Relaxed structures: Ba2TmNbO6

In Ba2TmNbO6, one Ba atom in 8 was replaced by Sr or Cs. All runs used one cell of 40 atoms, in which the atoms and the lattice relaxed.

Ba2TmNbO6 (Fm-3m), spin-polarized, relaxed in PBEsol:
{"group": "Fm-3m", "cell": {"a": 8.366}, "sites": [["Ba", "8c", 0.25, 0.25, 0.25], ["Nb", "4b", 0, 0, 0.5], ["O", "24e", 0, 0, 0.2624], ["Tm", "4a", 0, 0, 0]]}

Ba2TmNbO6 (Fm-3m), spin-polarized, relaxed in r2SCAN:
{"group": "Fm-3m", "cell": {"a": 8.411}, "sites": [["Ba", "8c", 0.25, 0.25, 0.25], ["Nb", "4b", 0, 0, 0.5], ["O", "24e", 0, 0, 0.2627], ["Tm", "4a", 0, 0, 0]]}

Ba2TmNbO6 (Fm-3m), spin-polarized, relaxed in HSE06:
{"group": "Fm-3m", "cell": {"a": 8.396}, "sites": [["Ba", "8c", 0.25, 0.25, 0.25], ["Nb", "4b", 0, 0, 0.5], ["O", "24e", 0, 0, 0.2634], ["Tm", "4a", 0, 0, 0]]}

Ba2TmNbO6 (Fm-3m), spin-polarized, relaxed in HISS:
{"group": "Fm-3m", "cell": {"a": 8.369}, "sites": [["Ba", "8c", 0.25, 0.25, 0.25], ["Nb", "4b", 0, 0, 0.5], ["O", "24e", 0, 0, 0.2637], ["Tm", "4a", 0, 0, 0]]}

Cs substituting for Ba in Ba2TmNbO6 (Fm-3m), 1 in 8, spin-polarized, relaxed in PBEsol:
{"group": "P-43m", "cell": {"a": 8.361}, "sites": [["Ba", "1b", 0.5, 0.5, 0.5], ["Ba", "3c", 0, 0.5, 0.5], ["Ba", "3d", 0, 0, 0.5], ["Cs", "1a", 0, 0, 0], ["Nb", "4e", 0.2511, 0.2511, 0.7489], ["O", "12i", 0.014, 0.2585, 0.7415], ["O", "12i", 0.2524, 0.2524, 0.5099], ["Tm", "4e", 0.2489, 0.2489, 0.2489]]}

Cs substituting for Ba in Ba2TmNbO6 (Fm-3m), 1 in 8, spin-polarized, relaxed in r2SCAN:
{"group": "P-43m", "cell": {"a": 8.405}, "sites": [["Ba", "1b", 0.5, 0.5, 0.5], ["Ba", "3c", 0, 0.5, 0.5], ["Ba", "3d", 0, 0, 0.5], ["Cs", "1a", 0, 0, 0], ["Nb", "4e", 0.251, 0.251, 0.749], ["O", "12i", 0.014, 0.2581, 0.7419], ["O", "12i", 0.252, 0.252, 0.51], ["Tm", "4e", 0.249, 0.249, 0.249]]}

Cs substituting for Ba in Ba2TmNbO6 (Fm-3m), 1 in 8, spin-polarized, relaxed in HSE06:
{"group": "P-43m", "cell": {"a": 8.384}, "sites": [["Ba", "1b", 0.5, 0.5, 0.5], ["Ba", "3c", 0, 0.5, 0.5], ["Ba", "3d", 0, 0, 0.5], ["Cs", "1a", 0, 0, 0], ["Nb", "4e", 0.2511, 0.2511, 0.7489], ["O", "12i", 0.0146, 0.258, 0.742], ["O", "12i", 0.252, 0.252, 0.5105], ["Tm", "4e", 0.2491, 0.2491, 0.2491]]}

Cs substituting for Ba in Ba2TmNbO6 (Fm-3m), 1 in 8, spin-polarized, relaxed in HISS:
{"group": "P-43m", "cell": {"a": 8.355}, "sites": [["Ba", "1b", 0.5, 0.5, 0.5], ["Ba", "3c", 0, 0.5, 0.5], ["Ba", "3d", 0, 0, 0.5], ["Cs", "1a", 0, 0, 0], ["Nb", "4e", 0.2511, 0.2511, 0.7489], ["O", "12i", 0.0148, 0.2579, 0.7421], ["O", "12i", 0.252, 0.252, 0.5107], ["Tm", "4e", 0.2489, 0.2489, 0.2489]]}
